Relaxed structures: Zr3S3Se2Te

Biaxial strain was applied to Zr3S3Se2Te in the (0001) plane. Positive strain is tensile. Indices refer to the conventional cell of the ordered crystal (P3m1). The atoms and the rest of the lattice relaxed, so that the only stress is the imposed one.

Zr3S3Se2Te (P3m1), relaxed in optB86b-vdW (VASP):
{"group": "P3m1", "cell": {"a": 3.718, "c": 18.374}, "sites": [["S", "1a", 0, 0, 0.2409], ["S", "1a", 0, 0, 0.9261], ["S", "1c", "2/3", "1/3", 0.0821], ["Se", "1c", "2/3", "1/3", 0.4068], ["Se", "1c", "2/3", "1/3", 0.7668], ["Te", "1a", 0, 0, 0.5746], ["Zr", "1b", "1/3", "2/3", 0.0043], ["Zr", "1b", "1/3", "2/3", 0.317], ["Zr", "1b", "1/3", "2/3", 0.6813]]}

Zr3S3Se2Te (P3m1), relaxed in BEEF-vdW (VASP):
{"group": "P3m1", "cell": {"a": 3.769, "c": 19.676}, "sites": [["S", "1a", 0, 0, 0.2482], ["S", "1a", 0, 0, 0.9323], ["S", "1c", "2/3", "1/3", 0.0763], ["Se", "1c", "2/3", "1/3", 0.4017], ["Se", "1c", "2/3", "1/3", 0.7589], ["Te", "1a", 0, 0, 0.5802], ["Zr", "1b", "1/3", "2/3", 0.0044], ["Zr", "1b", "1/3", "2/3", 0.3182], ["Zr", "1b", "1/3", "2/3", 0.6797]]}

Zr3S3Se2Te (P3m1), relaxed in r2SCAN+D3(BJ)+SOC (our DFT code):
{"group": "P3m1", "cell": {"a": 3.749, "c": 18.401}, "sites": [["S", "1a", 0, 0, 0.2422], ["S", "1a", 0, 0, 0.9278], ["S", "1c", "2/3", "1/3", 0.0806], ["Se", "1c", "2/3", "1/3", 0.4046], ["Se", "1c", "2/3", "1/3", 0.765], ["Te", "1a", 0, 0, 0.5771], ["Zr", "1b", "1/3", "2/3", 0.0043], ["Zr", "1b", "1/3", "2/3", 0.3169], ["Zr", "1b", "1/3", "2/3", 0.6816]]}

Zr3S3Se2Te (P3m1), relaxed in LDA (CP2K):
{"group": "P3m1", "cell": {"a": 3.658, "c": 17.912}, "sites": [["S", "1a", 0, 0, 0.238], ["S", "1a", 0, 0, 0.9255], ["S", "1c", "2/3", "1/3", 0.084], ["Se", "1c", "2/3", "1/3", 0.4064], ["Se", "1c", "2/3", "1/3", 0.7692], ["Te", "1a", 0, 0, 0.5741], ["Zr", "1b", "1/3", "2/3", 0.005], ["Zr", "1b", "1/3", "2/3", 0.3154], ["Zr", "1b", "1/3", "2/3", 0.6825]]}

Zr3S3Se2Te (P3m1), -0.8% biaxial strain in the (0001) plane, relaxed in rVV10 (our DFT code):
{"group": "P3m1", "cell": {"a": 3.747, "c": 18.521}, "sites": [["S", "1a", 0, 0, 0.2398], ["S", "1a", 0, 0, 0.9266], ["S", "1c", "2/3", "1/3", 0.0823], ["Se", "1c", "2/3", "1/3", 0.4056], ["Se", "1c", "2/3", "1/3", 0.7679], ["Te", "1a", 0, 0, 0.5752], ["Zr", "1b", "1/3", "2/3", 0.0047], ["Zr", "1b", "1/3", "2/3", 0.3156], ["Zr", "1b", "1/3", "2/3", 0.6823]]}

Zr3S3Se2Te (P3m1), -0.8% biaxial strain in the (0001) plane, relaxed in BEEF-vdW (VASP):
{"group": "P3m1", "cell": {"a": 3.739, "c": 19.742}, "sites": [["S", "1a", 0, 0, 0.2479], ["S", "1a", 0, 0, 0.9319], ["S", "1c", "2/3", "1/3", 0.0769], ["Se", "1c", "2/3", "1/3", 0.4023], ["Se", "1c", "2/3", "1/3", 0.7592], ["Te", "1a", 0, 0, 0.5794], ["Zr", "1b", "1/3", "2/3", 0.0045], ["Zr", "1b", "1/3", "2/3", 0.3185], ["Zr", "1b", "1/3", "2/3", 0.6794]]}

Zr3S3Se2Te (P3m1), -0.8% biaxial strain in the (0001) plane, relaxed in r2SCAN+D3(BJ)+SOC (our DFT code):
{"group": "P3m1", "cell": {"a": 3.719, "c": 18.479}, "sites": [["S", "1a", 0, 0, 0.2416], ["S", "1a", 0, 0, 0.9273], ["S", "1c", "2/3", "1/3", 0.0811], ["Se", "1c", "2/3", "1/3", 0.4048], ["Se", "1c", "2/3", "1/3", 0.7656], ["Te", "1a", 0, 0, 0.5768], ["Zr", "1b", "1/3", "2/3", 0.0043], ["Zr", "1b", "1/3", "2/3", 0.3168], ["Zr", "1b", "1/3", "2/3", 0.6817]]}

Zr3S3Se2Te (P3m1), -0.8% biaxial strain in the (0001) plane, relaxed in HSE06+D3(BJ) (our DFT code):
{"group": "P3m1", "cell": {"a": 3.662, "c": 17.755}, "sites": [["S", "1a", 0, 0, 0.2393], ["S", "1a", 0, 0, 0.9237], ["S", "1c", "2/3", "1/3", 0.0845], ["Se", "1c", "2/3", "1/3", 0.4099], ["Se", "1c", "2/3", "1/3", 0.7682], ["Te", "1a", 0, 0, 0.5717], ["Zr", "1b", "1/3", "2/3", 0.0042], ["Zr", "1b", "1/3", "2/3", 0.3181], ["Zr", "1b", "1/3", "2/3", 0.6803]]}

Zr3S3Se2Te (P3m1), -0.8% biaxial strain in the (0001) plane, relaxed in LDA (CP2K):
{"group": "P3m1", "cell": {"a": 3.629, "c": 17.978}, "sites": [["S", "1a", 0, 0, 0.2374], ["S", "1a", 0, 0, 0.9249], ["S", "1c", "2/3", "1/3", 0.0844], ["Se", "1c", "2/3", "1/3", 0.4067], ["Se", "1c", "2/3", "1/3", 0.7698], ["Te", "1a", 0, 0, 0.5739], ["Zr", "1b", "1/3", "2/3", 0.0049], ["Zr", "1b", "1/3", "2/3", 0.3153], ["Zr", "1b", "1/3", "2/3", 0.6826]]}

Zr3S3Se2Te (P3m1), -1.6% biaxial strain in the (0001) plane, relaxed in rVV10 (our DFT code):
{"group": "P3m1", "cell": {"a": 3.717, "c": 18.601}, "sites": [["S", "1a", 0, 0, 0.2393], ["S", "1a", 0, 0, 0.9262], ["S", "1c", "2/3", "1/3", 0.0827], ["Se", "1c", "2/3", "1/3", 0.4058], ["Se", "1c", "2/3", "1/3", 0.7683], ["Te", "1a", 0, 0, 0.575], ["Zr", "1b", "1/3", "2/3", 0.0046], ["Zr", "1b", "1/3", "2/3", 0.3156], ["Zr", "1b", "1/3", "2/3", 0.6824]]}

Zr3S3Se2Te (P3m1), -1.6% biaxial strain in the (0001) plane, relaxed in BEEF-vdW (VASP):
{"group": "P3m1", "cell": {"a": 3.709, "c": 19.797}, "sites": [["S", "1a", 0, 0, 0.2475], ["S", "1a", 0, 0, 0.9314], ["S", "1c", "2/3", "1/3", 0.0773], ["Se", "1c", "2/3", "1/3", 0.4029], ["Se", "1c", "2/3", "1/3", 0.7596], ["Te", "1a", 0, 0, 0.5789], ["Zr", "1b", "1/3", "2/3", 0.0045], ["Zr", "1b", "1/3", "2/3", 0.3187], ["Zr", "1b", "1/3", "2/3", 0.6793]]}

Zr3S3Se2Te (P3m1), -1.6% biaxial strain in the (0001) plane, relaxed in r2SCAN+D3(BJ)+SOC (our DFT code):
{"group": "P3m1", "cell": {"a": 3.689, "c": 18.553}, "sites": [["S", "1a", 0, 0, 0.241], ["S", "1a", 0, 0, 0.9268], ["S", "1c", "2/3", "1/3", 0.0815], ["Se", "1c", "2/3", "1/3", 0.405], ["Se", "1c", "2/3", "1/3", 0.7662], ["Te", "1a", 0, 0, 0.5764], ["Zr", "1b", "1/3", "2/3", 0.0043], ["Zr", "1b", "1/3", "2/3", 0.3167], ["Zr", "1b", "1/3", "2/3", 0.6819]]}

Zr3S3Se2Te (P3m1), -1.6% biaxial strain in the (0001) plane, relaxed in HSE06+D3(BJ) (our DFT code):
{"group": "P3m1", "cell": {"a": 3.632, "c": 17.831}, "sites": [["S", "1a", 0, 0, 0.2387], ["S", "1a", 0, 0, 0.9233], ["S", "1c", "2/3", "1/3", 0.085], ["Se", "1c", "2/3", "1/3", 0.4101], ["Se", "1c", "2/3", "1/3", 0.7689], ["Te", "1a", 0, 0, 0.5713], ["Zr", "1b", "1/3", "2/3", 0.0043], ["Zr", "1b", "1/3", "2/3", 0.318], ["Zr", "1b", "1/3", "2/3", 0.6804]]}

Zr3S3Se2Te (P3m1), -1.6% biaxial strain in the (0001) plane, relaxed in LDA (CP2K):
{"group": "P3m1", "cell": {"a": 3.599, "c": 18.044}, "sites": [["S", "1a", 0, 0, 0.2368], ["S", "1a", 0, 0, 0.9244], ["S", "1c", "2/3", "1/3", 0.0849], ["Se", "1c", "2/3", "1/3", 0.4069], ["Se", "1c", "2/3", "1/3", 0.7705], ["Te", "1a", 0, 0, 0.5736], ["Zr", "1b", "1/3", "2/3", 0.0049], ["Zr", "1b", "1/3", "2/3", 0.3152], ["Zr", "1b", "1/3", "2/3", 0.6828]]}

Zr3S3Se2Te (P3m1), -2.4% biaxial strain in the (0001) plane, relaxed in r2SCAN+D3(BJ) (our DFT code):
{"group": "P3m1", "cell": {"a": 3.662, "c": 18.618}, "sites": [["S", "1a", 0, 0, 0.2405], ["S", "1a", 0, 0, 0.9264], ["S", "1c", "2/3", "1/3", 0.0819], ["Se", "1c", "2/3", "1/3", 0.4052], ["Se", "1c", "2/3", "1/3", 0.7668], ["Te", "1a", 0, 0, 0.5762], ["Zr", "1b", "1/3", "2/3", 0.0043], ["Zr", "1b", "1/3", "2/3", 0.3166], ["Zr", "1b", "1/3", "2/3", 0.682]]}

Zr3S3Se2Te (P3m1), -2.4% biaxial strain in the (0001) plane, relaxed in rVV10 (our DFT code):
{"group": "P3m1", "cell": {"a": 3.687, "c": 18.679}, "sites": [["S", "1a", 0, 0, 0.2388], ["S", "1a", 0, 0, 0.9257], ["S", "1c", "2/3", "1/3", 0.0831], ["Se", "1c", "2/3", "1/3", 0.4061], ["Se", "1c", "2/3", "1/3", 0.7688], ["Te", "1a", 0, 0, 0.5749], ["Zr", "1b", "1/3", "2/3", 0.0046], ["Zr", "1b", "1/3", "2/3", 0.3156], ["Zr", "1b", "1/3", "2/3", 0.6824]]}

Zr3S3Se2Te (P3m1), -2.4% biaxial strain in the (0001) plane, relaxed in optB86b-vdW (VASP):
{"group": "P3m1", "cell": {"a": 3.629, "c": 18.573}, "sites": [["S", "1a", 0, 0, 0.2391], ["S", "1a", 0, 0, 0.9246], ["S", "1c", "2/3", "1/3", 0.0835], ["Se", "1c", "2/3", "1/3", 0.4076], ["Se", "1c", "2/3", "1/3", 0.7686], ["Te", "1a", 0, 0, 0.5738], ["Zr", "1b", "1/3", "2/3", 0.0042], ["Zr", "1b", "1/3", "2/3", 0.3169], ["Zr", "1b", "1/3", "2/3", 0.6816]]}

Zr3S3Se2Te (P3m1), -2.4% biaxial strain in the (0001) plane, relaxed in BEEF-vdW (VASP):
{"group": "P3m1", "cell": {"a": 3.679, "c": 19.847}, "sites": [["S", "1a", 0, 0, 0.2472], ["S", "1a", 0, 0, 0.9307], ["S", "1c", "2/3", "1/3", 0.0777], ["Se", "1c", "2/3", "1/3", 0.4036], ["Se", "1c", "2/3", "1/3", 0.7599], ["Te", "1a", 0, 0, 0.5784], ["Zr", "1b", "1/3", "2/3", 0.0043], ["Zr", "1b", "1/3", "2/3", 0.319], ["Zr", "1b", "1/3", "2/3", 0.6792]]}

Zr3S3Se2Te (P3m1), -2.4% biaxial strain in the (0001) plane, relaxed in r2SCAN+D3(BJ)+SOC (our DFT code):
{"group": "P3m1", "cell": {"a": 3.659, "c": 18.619}, "sites": [["S", "1a", 0, 0, 0.2405], ["S", "1a", 0, 0, 0.9263], ["S", "1c", "2/3", "1/3", 0.082], ["Se", "1c", "2/3", "1/3", 0.4053], ["Se", "1c", "2/3", "1/3", 0.7668], ["Te", "1a", 0, 0, 0.5761], ["Zr", "1b", "1/3", "2/3", 0.0043], ["Zr", "1b", "1/3", "2/3", 0.3167], ["Zr", "1b", "1/3", "2/3", 0.6819]]}

Zr3S3Se2Te (P3m1), -2.4% biaxial strain in the (0001) plane, relaxed in HSE06+D3(BJ) (our DFT code):
{"group": "P3m1", "cell": {"a": 3.603, "c": 17.894}, "sites": [["S", "1a", 0, 0, 0.2383], ["S", "1a", 0, 0, 0.9227], ["S", "1c", "2/3", "1/3", 0.0854], ["Se", "1c", "2/3", "1/3", 0.4106], ["Se", "1c", "2/3", "1/3", 0.7694], ["Te", "1a", 0, 0, 0.5709], ["Zr", "1b", "1/3", "2/3", 0.0042], ["Zr", "1b", "1/3", "2/3", 0.3181], ["Zr", "1b", "1/3", "2/3", 0.6804]]}

Zr3S3Se2Te (P3m1), -2.4% biaxial strain in the (0001) plane, relaxed in LDA (CP2K):
{"group": "P3m1", "cell": {"a": 3.57, "c": 18.113}, "sites": [["S", "1a", 0, 0, 0.2361], ["S", "1a", 0, 0, 0.9239], ["S", "1c", "2/3", "1/3", 0.0853], ["Se", "1c", "2/3", "1/3", 0.4071], ["Se", "1c", "2/3", "1/3", 0.7712], ["Te", "1a", 0, 0, 0.5733], ["Zr", "1b", "1/3", "2/3", 0.0049], ["Zr", "1b", "1/3", "2/3", 0.3151], ["Zr", "1b", "1/3", "2/3", 0.683]]}

Zr3S3Se2Te (P3m1), -2.4% biaxial strain in the (0001) plane, other dimensions held, relaxed in r2SCAN+D3(BJ) (our DFT code):
{"group": "P3m1", "cell": {"a": 3.662, "c": 18.392}, "sites": [["S", "1a", 0, 0, 0.2396], ["S", "1a", 0, 0, 0.9257], ["S", "1c", "2/3", "1/3", 0.0829], ["Se", "1c", "2/3", "1/3", 0.4061], ["Se", "1c", "2/3", "1/3", 0.7676], ["Te", "1a", 0, 0, 0.5751], ["Zr", "1b", "1/3", "2/3", 0.0045], ["Zr", "1b", "1/3", "2/3", 0.3166], ["Zr", "1b", "1/3", "2/3", 0.6819]]}

Zr3S3Se2Te (P3m1), -2.4% biaxial strain in the (0001) plane, other dimensions held, relaxed in rVV10 (our DFT code):
{"group": "P3m1", "cell": {"a": 3.687, "c": 18.434}, "sites": [["S", "1a", 0, 0, 0.2379], ["S", "1a", 0, 0, 0.9249], ["S", "1c", "2/3", "1/3", 0.0841], ["Se", "1c", "2/3", "1/3", 0.4071], ["Se", "1c", "2/3", "1/3", 0.7697], ["Te", "1a", 0, 0, 0.5737], ["Zr", "1b", "1/3", "2/3", 0.0047], ["Zr", "1b", "1/3", "2/3", 0.3156], ["Zr", "1b", "1/3", "2/3", 0.6824]]}

Zr3S3Se2Te (P3m1), -2.4% biaxial strain in the (0001) plane, other dimensions held, relaxed in BEEF-vdW (VASP):
{"group": "P3m1", "cell": {"a": 3.679, "c": 19.682}, "sites": [["S", "1a", 0, 0, 0.2467], ["S", "1a", 0, 0, 0.93], ["S", "1c", "2/3", "1/3", 0.0781], ["Se", "1c", "2/3", "1/3", 0.4043], ["Se", "1c", "2/3", "1/3", 0.7607], ["Te", "1a", 0, 0, 0.5778], ["Zr", "1b", "1/3", "2/3", 0.0042], ["Zr", "1b", "1/3", "2/3", 0.319], ["Zr", "1b", "1/3", "2/3", 0.6793]]}

Zr3S3Se2Te (P3m1), -2.4% biaxial strain in the (0001) plane, other dimensions held, relaxed in r2SCAN+D3(BJ)+SOC (our DFT code):
{"group": "P3m1", "cell": {"a": 3.659, "c": 18.401}, "sites": [["S", "1a", 0, 0, 0.2397], ["S", "1a", 0, 0, 0.9256], ["S", "1c", "2/3", "1/3", 0.0828], ["Se", "1c", "2/3", "1/3", 0.4062], ["Se", "1c", "2/3", "1/3", 0.7676], ["Te", "1a", 0, 0, 0.575], ["Zr", "1b", "1/3", "2/3", 0.0044], ["Zr", "1b", "1/3", "2/3", 0.3166], ["Zr", "1b", "1/3", "2/3", 0.6819]]}

Zr3S3Se2Te (P3m1), -2.4% biaxial strain in the (0001) plane, other dimensions held, relaxed in HSE06+D3(BJ) (our DFT code):
{"group": "P3m1", "cell": {"a": 3.603, "c": 17.69}, "sites": [["S", "1a", 0, 0, 0.2373], ["S", "1a", 0, 0, 0.9221], ["S", "1c", "2/3", "1/3", 0.0862], ["Se", "1c", "2/3", "1/3", 0.4112], ["Se", "1c", "2/3", "1/3", 0.7704], ["Te", "1a", 0, 0, 0.5701], ["Zr", "1b", "1/3", "2/3", 0.0043], ["Zr", "1b", "1/3", "2/3", 0.3178], ["Zr", "1b", "1/3", "2/3", 0.6806]]}

Zr3S3Se2Te (P3m1), -2.4% biaxial strain in the (0001) plane, other dimensions held, relaxed in LDA (CP2K):
{"group": "P3m1", "cell": {"a": 3.57, "c": 17.913}, "sites": [["S", "1a", 0, 0, 0.2355], ["S", "1a", 0, 0, 0.9231], ["S", "1c", "2/3", "1/3", 0.0861], ["Se", "1c", "2/3", "1/3", 0.4082], ["Se", "1c", "2/3", "1/3", 0.7718], ["Te", "1a", 0, 0, 0.5722], ["Zr", "1b", "1/3", "2/3", 0.0049], ["Zr", "1b", "1/3", "2/3", 0.3153], ["Zr", "1b", "1/3", "2/3", 0.6828]]}
